Relaxed structures: GeSi4

A uniaxial stress strained GeSi4 along [11-20]. Positive strain is tensile. Indices refer to the conventional cell of the ordered crystal (R3m). On the cubic axes of the simpler crystal in which Si and Ge aren't told apart, [11-20] is of the type <110>. The atoms and the rest of the lattice relaxed, so that the only stress is the imposed one.

GeSi4 (R3m), -1.5% uniaxial strain along [11-20], relaxed in PBEsol (Quantum ESPRESSO):
{"group": "Cm", "cell": {"a": 6.733, "b": 3.814, "c": 15.994, "beta": 98.31}, "sites": [["Ge", "2a", 0.2509, 0.5, 0.2503], ["Ge", "2a", 0.4506, 0.5, 0.8493], ["Si", "2a", 0.0502, 0.5, 0.6488], ["Si", "2a", 0.1002, 0, 0.3026], ["Si", "2a", 0.1509, 0, 0.4509], ["Si", "2a", 0.1989, 0.5, 0.0988], ["Si", "2a", 0.2999, 0, 0.9016], ["Si", "2a", 0.3506, 0, 0.0499], ["Si", "2a", 0.3985, 0.5, 0.6978], ["Si", "2a", 0.4993, 0, 0.5001]]}

GeSi4 (R3m), +1.5% uniaxial strain along [11-20], relaxed in PBEsol (Quantum ESPRESSO):
{"group": "Cm", "cell": {"a": 6.68, "b": 3.93, "c": 15.897, "beta": 97.79}, "sites": [["Ge", "2a", 0.0509, 0, 0.1502], ["Ge", "2a", 0.2505, 0, 0.7492], ["Si", "2a", 0.1002, 0, 0.3027], ["Si", "2a", 0.1505, 0.5, 0.9497], ["Si", "2a", 0.199, 0.5, 0.0988], ["Si", "2a", 0.2998, 0, 0.9016], ["Si", "2a", 0.3502, 0.5, 0.5487], ["Si", "2a", 0.3986, 0.5, 0.6978], ["Si", "2a", 0.4509, 0, 0.3509], ["Si", "2a", 0.4994, 0, 0.5004]]}

GeSi4 (R3m), +3% uniaxial strain along [11-20], relaxed in PBEsol (Quantum ESPRESSO):
{"group": "Cm", "cell": {"a": 6.652, "b": 3.988, "c": 15.848, "beta": 97.51}, "sites": [["Ge", "2a", 0.0517, 0, 0.15], ["Ge", "2a", 0.2513, 0, 0.7489], ["Si", "2a", 0.0995, 0, 0.3029], ["Si", "2a", 0.151, 0.5, 0.9495], ["Si", "2a", 0.1984, 0.5, 0.099], ["Si", "2a", 0.2991, 0, 0.9019], ["Si", "2a", 0.3507, 0.5, 0.5485], ["Si", "2a", 0.398, 0.5, 0.6979], ["Si", "2a", 0.4514, 0, 0.3507], ["Si", "2a", 0.4988, 0, 0.5006]]}

GeSi4 (R3m), +3% uniaxial strain along [11-20], other dimensions held, relaxed in PBEsol (Quantum ESPRESSO):
{"group": "Cm", "cell": {"a": 6.707, "b": 3.988, "c": 15.947, "beta": 98.06}, "sites": [["Ge", "2a", 0.0515, 0, 0.1501], ["Ge", "2a", 0.2512, 0, 0.7489], ["Si", "2a", 0.0996, 0, 0.3029], ["Si", "2a", 0.1509, 0.5, 0.9496], ["Si", "2a", 0.1986, 0.5, 0.099], ["Si", "2a", 0.2993, 0, 0.9018], ["Si", "2a", 0.3506, 0.5, 0.5486], ["Si", "2a", 0.3982, 0.5, 0.6979], ["Si", "2a", 0.4512, 0, 0.3507], ["Si", "2a", 0.4989, 0, 0.5005]]}
